Relaxed structures: CaMg2Y3

Films of CaMg2Y3 with (110) faces were cut to different thicknesses. Each has the bulk's composition, and bare surfaces. Indices refer to the conventional cell of the ordered crystal (P4/mmm). The in-plane lattice was held at the bulk's, and all atoms relaxed.

The (110) surface of CaMg2Y3 (P4/mmm), 5.3 Å film, relaxed in r2SCAN:
12
Lattice="12.968 0 0 0 5.3653 0 0 0 15.649" pbc="T T F"
Mg 4.645 2.683 6.113
Mg 8.323 2.683 6.113
Ca 0 2.683 6.424
Y 2.831 0 6.853
Y 6.484 0 6.885
Y 10.137 0 6.853
Y 2.831 2.683 8.796
Y 6.484 2.683 8.764
Y 10.137 2.683 8.796
Ca 0 0 9.225
Mg 4.645 0 9.536
Mg 8.323 0 9.536

The (110) surface of CaMg2Y3 (P4/mmm), 5.3 Å film, relaxed in PBEsol:
12
Lattice="12.5743 0 0 0 5.298 0 0 0 15.649" pbc="T T F"
Mg 4.467 2.649 6.104
Mg 8.107 2.649 6.104
Ca 0 2.649 6.364
Y 2.697 0 6.902
Y 6.287 0 6.921
Y 9.878 0 6.902
Y 2.697 2.649 8.747
Y 6.287 2.649 8.728
Y 9.878 2.649 8.747
Ca 0 0 9.285
Mg 4.467 0 9.545
Mg 8.107 0 9.545

The (110) surface of CaMg2Y3 (P4/mmm), 7.9 Å film, relaxed in r2SCAN:
18
Lattice="12.968 0 0 0 5.3653 0 0 0 18.298" pbc="T T F"
Ca 0 2.683 6.398
Y 6.484 0 6.495
Mg 4.611 2.683 6.461
Mg 8.357 2.683 6.461
Y 2.714 0 6.75
Y 10.254 0 6.75
Ca 0 0 9.149
Mg 4.725 0 9.149
Mg 8.243 0 9.149
Y 2.739 2.683 9.149
Y 6.484 2.683 9.149
Y 10.229 2.683 9.149
Y 2.714 0 11.547
Y 10.254 0 11.547
Y 6.484 0 11.803
Mg 4.611 2.683 11.837
Mg 8.357 2.683 11.837
Ca 0 2.683 11.9

The (110) surface of CaMg2Y3 (P4/mmm), 7.9 Å film, relaxed in PBEsol:
18
Lattice="12.5743 0 0 0 5.298 0 0 0 18.298" pbc="T T F"
Ca 0 2.649 6.383
Y 6.287 0 6.54
Mg 4.438 2.649 6.491
Mg 8.137 2.649 6.491
Y 2.59 0 6.773
Y 9.984 0 6.773
Ca 0 0 9.149
Mg 4.543 0 9.149
Mg 8.031 0 9.149
Y 2.563 2.649 9.149
Y 6.287 2.649 9.149
Y 10.011 2.649 9.149
Y 2.59 0 11.525
Y 9.984 0 11.525
Y 6.287 0 11.758
Mg 4.438 2.649 11.807
Mg 8.137 2.649 11.807
Ca 0 2.649 11.915

The (110) surface of CaMg2Y3 (P4/mmm), 10.6 Å film, relaxed in r2SCAN:
24
Lattice="12.968 0 0 0 5.3653 0 0 0 20.9469" pbc="T T F"
Ca 0 2.683 6.423
Mg 4.521 2.683 6.362
Mg 8.447 2.683 6.362
Y 6.484 0 6.501
Y 2.727 0 6.738
Y 10.241 0 6.738
Y 6.484 2.683 8.951
Ca 0 0 9.122
Y 2.732 2.683 9.133
Y 10.236 2.683 9.133
Mg 4.724 0 9.247
Mg 8.244 0 9.247
Mg 4.724 2.683 11.7
Mg 8.244 2.683 11.7
Y 2.732 0 11.814
Y 10.236 0 11.814
Ca 0 2.683 11.825
Y 6.484 0 11.996
Y 2.727 2.683 14.209
Y 10.241 2.683 14.209
Y 6.484 2.683 14.446
Ca 0 0 14.524
Mg 4.521 0 14.585
Mg 8.447 0 14.585

The (110) surface of CaMg2Y3 (P4/mmm), 10.6 Å film, relaxed in PBEsol:
24
Lattice="12.5743 0 0 0 5.298 0 0 0 20.9469" pbc="T T F"
Ca 0 2.649 6.417
Mg 4.365 2.649 6.359
Mg 8.209 2.649 6.359
Y 6.287 0 6.588
Y 2.62 0 6.795
Y 9.955 0 6.795
Y 6.287 2.649 8.926
Ca 0 0 9.149
Y 2.594 2.649 9.116
Y 9.98 2.649 9.116
Mg 4.553 0 9.297
Mg 8.022 0 9.297
Mg 4.553 2.649 11.65
Mg 8.022 2.649 11.65
Y 2.594 0 11.831
Y 9.98 0 11.831
Ca 0 2.649 11.798
Y 6.287 0 12.021
Y 2.62 2.649 14.152
Y 9.955 2.649 14.152
Y 6.287 2.649 14.359
Ca 0 0 14.529
Mg 4.365 0 14.588
Mg 8.209 0 14.588
